Zr4Ru3Rh (Amm2)

This crystal was built from ZrRh (Cmcm) by replacing 75% of the Rh by Ru in an ordered pattern.

We optimised the atoms and lattice with plane-wave r2SCAN in our DFT code, keeping the symmetry. We then ran RPA@r2SCAN (VASP) on the result. For comparison we relaxed it with the hybrid HSE06 (our DFT code) and PBEsol (our DFT code).

Computing times, on virtual CPUs of a shared AMD EPYC server
Method | k-points | One run
r2SCAN (our DFT code) | 10×8×10 | 2.5 min on 1 CPU
PBEsol (our DFT code) | 10×8×10 | 1.7 min on 1 CPU
r2SCAN+rVV10 (our DFT code) | 10×8×10 | 90 s on 4 CPUs
HSE06 (our DFT code) | 8×7×8 | 82 s on 8 CPUs
RPA@r2SCAN (VASP) | n/a | not given
One run is the wall time to compute the 8-atom cell from scratch, at fixed geometry with those k-points, plus any analysis of its bands, orbitals and charges, which differs between methods. The RPA's time for a cell covers about twenty starts of its program, on the primitive cell and several k-meshes, which count as one run.

The RPA's numerical error is about 5 meV per atom in a crystal with a clear gap and 15 in one without, or at times three times that, so it doesn't resolve smaller differences. HSE06 tends to make a metal's bands too wide and its moments too large, so a GGA is often nearer to measurement. The density of states is a broadened average over interpolated bands, and can be 20% or more from the value at the Fermi level itself.

Method | Formation energy (eV/atom) | Volume per atom (Å³) | Density of states within 0.4 eV of E_F (states/eV per atom)
r2SCAN | −0.646 | 17.73 | 0.56
HSE06 | −0.774 | 17.52 | 0.45
PBEsol | −0.568 | 17.31 | 0.58
RPA@r2SCAN | −0.586 | n/a | n/a

It has no band gap in r2SCAN, and the states at the Fermi level are mainly Zr d and Ru d. It has none in HSE06 either.

At 0 K, r2SCAN finds it unstable against strain.

{"space_group": "Amm2 (No. 38)", "abc_angstrom": [4.48, 3.257, 19.44], "angles": [90, 90, 90], "sites": [["Zr", "2a", 0, 0, 0.9393], ["Zr", "2b", 0.5, 0, 0.0619], ["Zr", "2a", 0, 0, 0.1926], ["Zr", "2b", 0.5, 0, 0.8058], ["Ru", "2a", 0, 0, 0.5583], ["Rh", "2b", 0.5, 0, 0.4413], ["Ru", "2a", 0, 0, 0.3303], ["Ru", "2b", 0.5, 0, 0.6705]]}